Computed properties of AuCNS (P63mc)

AuCNS was derived from CuCNS (P63mc) by replacing Cu by Au.

The geometry is from PBEsol (VASP, 520 eV cutoff) under symmetry constraints. Single-point runs followed with G0W0@PBE (VASP). Values from the machine-learned potential PET-MAD-S 1.6 follow a separate relaxation.

Computing times, on virtual CPUs of a shared server
Method | k-points | One run
PBEsol (VASP) | 7×7×2 | not given
r2SCAN (VASP) | 7×7×2 | not given
PBEsol0 (PySCF) | 4×4×1 | 52 min on 1 CPU
G0W0@PBE (VASP) | 3×3×1 | not given
PET-MAD-S 1.6 | n/a | under 1 s on 1 CPU
One run is the wall time to compute the 8-atom cell from scratch, at fixed geometry with those k-points, plus any analysis of its bands, orbitals and charges, which differs between methods.

A machine-learned potential finds that this structure, once disturbed, distorts and gains at least 148 meV per atom. The G0W0@PBE gap is rough, as its k-mesh is coarse. The formation energy's elemental references include diamond-cubic C and the S8 molecule.

data_AuCNS
_symmetry_space_group_name_H-M 'P63mc'
_symmetry_Int_Tables_number 186
_cell_length_a 4.05
_cell_length_b 4.05
_cell_length_c 11.596
_cell_angle_alpha 90
_cell_angle_beta 90
_cell_angle_gamma 120
loop_
_atom_site_label
_atom_site_fract_x
_atom_site_fract_y
_atom_site_fract_z
C1 0.3333 0.6667 0.2808
N1 0.3333 0.6667 0.1795
S1 0.3333 0.6667 0.4234
Au1 0.3333 0.6667 0.0025

Property | Method and value
Band gap (eV) | PBEsol gives 0.98, G0W0@PBE gives 1.90
Formation energy (eV/atom) | PBEsol gives 0.452, PET-MAD-S 1.6 gives 0.411
Volume per atom (Å³) | PBEsol gives 20.59, PET-MAD-S 1.6 gives 21.43
Harmonic-mean electron mass (m_e) | PBEsol gives 0.485
Harmonic-mean hole mass (m_e) | PBEsol gives 0.58

In PBEsol the gap is direct; the valence edge is mainly Au d and S p. The hybrid PBEsol0 in the program PySCF disagrees on the band gap, giving 2.55 eV.

At 0 K, PBEsol finds it unstable, with imaginary vibration at the zone centre (down to 66i cm⁻¹). In PBEsol it is unstable against its elements.